Relaxed structures: Sr2MgZn

In Sr2MgZn, one Mg atom in 8 was replaced by Li or Ag. All runs used one cell of 32 atoms, in which the atoms and the lattice relaxed.

Sr2MgZn (Fm-3m), relaxed in r2SCAN:
{"group": "Fm-3m", "cell": {"a": 8.083}, "sites": [["Mg", "4a", 0, 0, 0], ["Sr", "8c", 0.25, 0.25, 0.25], ["Zn", "4b", 0, 0, 0.5]]}

Sr2MgZn (Fm-3m), relaxed in r2SCAN+D3(BJ):
{"group": "Fm-3m", "cell": {"a": 8.009}, "sites": [["Mg", "4a", 0, 0, 0], ["Sr", "8c", 0.25, 0.25, 0.25], ["Zn", "4b", 0, 0, 0.5]]}

Li substituting for Mg in Sr2MgZn (Fm-3m), 1 in 8, relaxed in r2SCAN:
{"group": "Fm-3m", "cell": {"a": 16.156}, "sites": [["Li", "4a", 0, 0, 0], ["Mg", "4b", 0, 0, 0.5], ["Mg", "24d", 0, 0.25, 0.25], ["Sr", "32f", 0.1249, 0.1249, 0.1249], ["Sr", "32f", 0.1249, 0.1249, 0.3751], ["Zn", "8c", 0.25, 0.25, 0.25], ["Zn", "24e", 0, 0, 0.2511]]}

Li substituting for Mg in Sr2MgZn (Fm-3m), 1 in 8, relaxed in PBEsol:
{"group": "Fm-3m", "cell": {"a": 15.886}, "sites": [["Li", "4a", 0, 0, 0], ["Mg", "4b", 0, 0, 0.5], ["Mg", "24d", 0, 0.25, 0.25], ["Sr", "32f", 0.1247, 0.1247, 0.1247], ["Sr", "32f", 0.125, 0.125, 0.375], ["Zn", "8c", 0.25, 0.25, 0.25], ["Zn", "24e", 0, 0, 0.2505]]}

Li substituting for Mg in Sr2MgZn (Fm-3m), 1 in 8, relaxed in r2SCAN+D3(BJ):
{"group": "Fm-3m", "cell": {"a": 16.006}, "sites": [["Li", "4a", 0, 0, 0], ["Mg", "4b", 0, 0, 0.5], ["Mg", "24d", 0, 0.25, 0.25], ["Sr", "32f", 0.1247, 0.1247, 0.1247], ["Sr", "32f", 0.125, 0.125, 0.375], ["Zn", "8c", 0.25, 0.25, 0.25], ["Zn", "24e", 0, 0, 0.251]]}

Ag substituting for Mg in Sr2MgZn (Fm-3m), 1 in 8, relaxed in r2SCAN:
{"group": "Fm-3m", "cell": {"a": 16.084}, "sites": [["Ag", "4a", 0, 0, 0], ["Mg", "4b", 0, 0, 0.5], ["Mg", "24d", 0, 0.25, 0.25], ["Sr", "32f", 0.1213, 0.1213, 0.1213], ["Sr", "32f", 0.1258, 0.1258, 0.3742], ["Zn", "8c", 0.25, 0.25, 0.25], ["Zn", "24e", 0, 0, 0.2569]]}

Ag substituting for Mg in Sr2MgZn (Fm-3m), 1 in 8, relaxed in PBEsol:
{"group": "Fm-3m", "cell": {"a": 15.82}, "sites": [["Ag", "4a", 0, 0, 0], ["Mg", "4b", 0, 0, 0.5], ["Mg", "24d", 0, 0.25, 0.25], ["Sr", "32f", 0.1212, 0.1212, 0.1212], ["Sr", "32f", 0.1258, 0.1258, 0.3742], ["Zn", "8c", 0.25, 0.25, 0.25], ["Zn", "24e", 0, 0, 0.2563]]}

Ag substituting for Mg in Sr2MgZn (Fm-3m), 1 in 8, relaxed in r2SCAN+D3(BJ):
{"group": "Fm-3m", "cell": {"a": 15.937}, "sites": [["Ag", "4a", 0, 0, 0], ["Mg", "4b", 0, 0, 0.5], ["Mg", "24d", 0, 0.25, 0.25], ["Sr", "32f", 0.1214, 0.1214, 0.1214], ["Sr", "32f", 0.1258, 0.1258, 0.3742], ["Zn", "8c", 0.25, 0.25, 0.25], ["Zn", "24e", 0, 0, 0.2566]]}
